Zn5S3SeTe (Imm2)

The starting structure is that of Zn5S4Se (I-4m2), with 1/4 of the S replaced by Te in one ordered arrangement.

VASP relaxed the cell in PBE, with PBE PAW potentials (S, Zn, Se, Te), a 450 eV cutoff, Gaussian smearing of 0.02 eV. A copy was also relaxed with the machine-learned potential PET-MAD-S 1.6+D3(BJ).

Computing times, on virtual CPUs of a shared server
Method | k-points | One run
PBE (VASP) | 6×6×6 | 11 min on 1 CPU
PET-MAD-S 1.6+D3(BJ) | n/a | under 1 s on 1 CPU
One run is the wall time to compute the 10-atom cell from scratch, at fixed geometry with those k-points, plus any analysis of its bands, orbitals and charges, which differs between methods.

Spin-orbit coupling is left out of the properties listed below, though the crystal holds Te. The formation energy's elemental references include the S8 molecule.

Orthorhombic, Imm2 (No. 44), with a = 4.006 Å, b = 4.006 Å, c = 28.132 Å
S 2b (1/2, 0, 0.1549), 2b (0, 1/2, 0.4429), 2b (1/2, 0, 0.3506)
Zn 2a (0, 0, 0.3043), 2a (0, 0, 0.7013), 2a (0, 0, 0.1083), 2a (0, 0, 0.4893), 2a (0, 0, 0.8967)
Se 2b (0, 1/2, 0.2528)
Te 2b (0, 1/2, 0.0488)

Band gap (eV): PBE gives 0.95
Formation energy (eV/atom): PBE gives −0.679, PET-MAD-S 1.6+D3(BJ) gives −0.884
Volume per atom (Å³): PBE gives 22.58, PET-MAD-S 1.6+D3(BJ) gives 21.50
Bulk modulus (GPa): PBE gives 61, PET-MAD-S 1.6+D3(BJ) gives 68
Harmonic-mean electron mass (m_e): PBE gives 0.124
Shear modulus (GPa): PBE gives 29, PET-MAD-S 1.6+D3(BJ) gives 32
Highest TO phonon at Γ (cm⁻¹): PBE gives 300, PET-MAD-S 1.6+D3(BJ) gives 319

In PBE the gap is indirect; the valence edge is mainly Te p; the conduction edge is mainly Zn s and S s. The force field Stillinger-Weber disagrees on the highest TO phonon at Γ, giving 446 cm⁻¹.

At 0 K, PBE finds no imaginary vibration at the zone centre.